Relaxed structures: Ta5Nb2Co6

Films of Ta5Nb2Co6 with (10-11) faces were cut to different thicknesses. Each has the bulk's composition, and bare surfaces. Indices refer to the conventional cell of the ordered crystal (R-3m). The in-plane lattice was held at the bulk's, and all atoms relaxed.

Ta5Nb2Co6 (R-3m), relaxed in PBEsol:
{"group": "R-3m", "cell": {"a": 4.905, "c": 25.927}, "sites": [["Co", "18h", 0.007, 0.5035, 0.4124], ["Nb", "6c", 0, 0, 0.3457], ["Ta", "3a", 0, 0, 0], ["Ta", "6c", 0, 0, 0.1665], ["Ta", "6c", 0, 0, 0.4493]]}

The (10-11) surface of Ta5Nb2Co6 (R-3m), 4.2 Å film, spin-polarized, relaxed in r2SCAN:
13
Lattice="9.1268 -0.006 0 -1.3308 4.7517 0 0 0 16.7674" pbc="T T F"
Co 1.855 3.082 6.643
Ta 3.358 0.94 6.785
Nb 0.736 0.206 7.059
Ta 4.02 3.688 7.775
Co 7.335 0.741 7.936
Co 6.653 3.176 7.936
Ta -0.002 2.562 8.384
Co 2.471 1.941 8.831
Co 1.789 4.376 8.831
Ta 5.103 1.429 8.992
Nb 0.592 0.166 9.709
Ta 5.766 4.177 9.983
Co 7.268 2.036 10.124

The (10-11) surface of Ta5Nb2Co6 (R-3m), 4.2 Å film, spin-polarized, relaxed in PBEsol:
13
Lattice="9.0947 0.0002 0 -1.323 4.7236 0 0 0 16.7674" pbc="T T F"
Ta 3.317 0.929 6.737
Co 1.905 3.081 6.654
Nb 0.687 0.192 7.082
Ta 4.061 3.684 7.766
Co 7.33 0.743 8.08
Co 6.65 3.172 8.08
Ta 0 2.547 8.384
Co 2.445 1.922 8.688
Co 1.764 4.351 8.688
Ta 5.034 1.41 9.001
Nb 0.636 0.178 9.686
Ta 5.778 4.165 10.03
Co 7.19 2.014 10.113

The (10-11) surface of Ta5Nb2Co6 (R-3m), 8.4 Å film, relaxed in r2SCAN:
26
Lattice="9.1268 -0.006 0 -1.3308 4.7517 0 0 0 20.9599" pbc="T T F"
Co 2.033 3.132 6.676
Ta 3.364 0.942 6.769
Nb 0.764 0.214 7.016
Ta 4.154 3.726 7.75
Co 7.368 0.731 8.084
Co 6.676 3.203 8.084
Ta -0.003 2.561 8.212
Co 2.377 1.916 8.768
Co 1.695 4.349 8.768
Ta 5.044 1.413 9.095
Nb 0.617 0.173 9.805
Co 7.439 2.083 10.101
Ta 5.819 4.192 10.288
Ta 3.303 3.487 10.672
Co 3.014 0.844 10.858
Nb 0.709 2.761 11.155
Ta 5.408 1.515 11.864
Co 8.076 1.012 12.191
Co 7.426 3.33 12.191
Ta 1.329 0.372 12.748
Co 3.084 2.197 12.876
Co 2.446 4.477 12.876
Ta 4.967 3.953 13.21
Nb 0.562 2.72 13.944
Ta 7.088 1.985 14.191
Co 7.089 4.548 14.284

The (10-11) surface of Ta5Nb2Co6 (R-3m), 8.4 Å film, relaxed in PBEsol:
26
Lattice="9.0947 0.0002 0 -1.323 4.7236 0 0 0 20.9599" pbc="T T F"
Co 2.003 3.108 6.705
Ta 3.364 0.942 6.784
Nb 0.789 0.221 7.046
Ta 4.151 3.71 7.763
Co 7.342 0.734 8.088
Co 6.655 3.187 8.088
Ta -0.009 2.545 8.217
Co 2.366 1.908 8.783
Co 1.69 4.322 8.783
Ta 5.014 1.404 9.107
Nb 0.611 0.171 9.814
Co 7.414 2.076 10.099
Ta 5.802 4.172 10.287
Ta 3.293 3.469 10.673
Co 3.004 0.841 10.861
Nb 0.713 2.747 11.146
Ta 5.404 1.513 11.853
Co 8.052 1.01 12.176
Co 7.405 3.319 12.176
Ta 1.332 0.373 12.743
Co 3.076 2.184 12.871
Co 2.44 4.455 12.871
Ta 4.944 3.932 13.197
Nb 0.534 2.697 13.914
Ta 7.054 1.976 14.176
Co 7.092 4.533 14.255

The (10-11) surface of Ta5Nb2Co6 (R-3m), 12.6 Å film, relaxed in r2SCAN:
39
Lattice="9.1268 -0.006 0 -1.3308 4.7517 0 0 0 25.1523" pbc="T T F"
Co 2.083 3.146 6.646
Ta 3.41 0.955 6.77
Nb 0.785 0.22 6.982
Ta 4.174 3.731 7.755
Co 7.372 0.733 8.086
Co 6.681 3.203 8.086
Ta 0.014 2.566 8.154
Co 2.398 1.928 8.753
Co 1.72 4.349 8.753
Ta 5.058 1.417 9.103
Nb 0.611 0.171 9.731
Co 7.448 2.086 10.1
Ta 5.832 4.196 10.309
Ta 3.317 3.491 10.716
Co 3.05 0.854 10.822
Nb 0.697 2.757 11.059
Ta 5.45 1.526 11.884
Co 8.076 1.01 12.195
Co 7.426 3.332 12.195
Ta 1.327 0.372 12.576
Co 3.025 2.157 12.957
Co 2.375 4.48 12.957
Ta 5.001 3.963 13.268
Nb 0.627 2.738 14.093
Co 7.401 4.635 14.331
Ta 7.134 1.998 14.436
Ta 4.619 1.294 14.843
Co 3.003 3.403 15.053
Nb 2.044 0.572 15.421
Ta 5.393 4.073 16.05
Co 8.731 1.14 16.399
Co 8.053 3.561 16.399
Ta 1.31 2.929 16.998
Co 4.409 0.005 17.067
Co 3.77 2.286 17.067
Ta 6.277 1.758 17.397
Nb 1.87 0.524 18.17
Ta 7.041 4.534 18.382
Co 8.368 2.344 18.506

The (10-11) surface of Ta5Nb2Co6 (R-3m), 12.6 Å film, relaxed in PBEsol:
39
Lattice="9.0947 0.0002 0 -1.323 4.7236 0 0 0 25.1523" pbc="T T F"
Co 2.047 3.12 6.688
Ta 3.41 0.955 6.795
Nb 0.81 0.227 7.027
Ta 4.168 3.714 7.779
Co 7.348 0.736 8.099
Co 6.662 3.187 8.099
Ta 0.009 2.55 8.182
Co 2.388 1.92 8.778
Co 1.714 4.323 8.778
Ta 5.033 1.409 9.122
Nb 0.6 0.168 9.758
Co 7.426 2.08 10.112
Ta 5.81 4.174 10.314
Ta 3.306 3.473 10.726
Co 3.043 0.852 10.835
Nb 0.705 2.745 11.071
Ta 5.437 1.523 11.886
Co 8.048 1.008 12.194
Co 7.4 3.319 12.194
Ta 1.323 0.371 12.576
Co 3.018 2.146 12.958
Co 2.37 4.457 12.958
Ta 4.981 3.942 13.266
Nb 0.618 2.72 14.082
Co 7.375 4.613 14.317
Ta 7.112 1.992 14.427
Ta 4.608 1.291 14.838
Co 2.992 3.385 15.04
Nb 2.046 0.573 15.394
Ta 5.385 4.055 16.031
Co 8.703 1.141 16.374
Co 8.03 3.545 16.374
Ta 1.314 2.915 16.97
Co 4.392 0.005 17.053
Co 3.756 2.277 17.053
Ta 6.25 1.75 17.373
Nb 1.836 0.514 18.125
Ta 7.008 4.51 18.357
Co 8.371 2.345 18.465
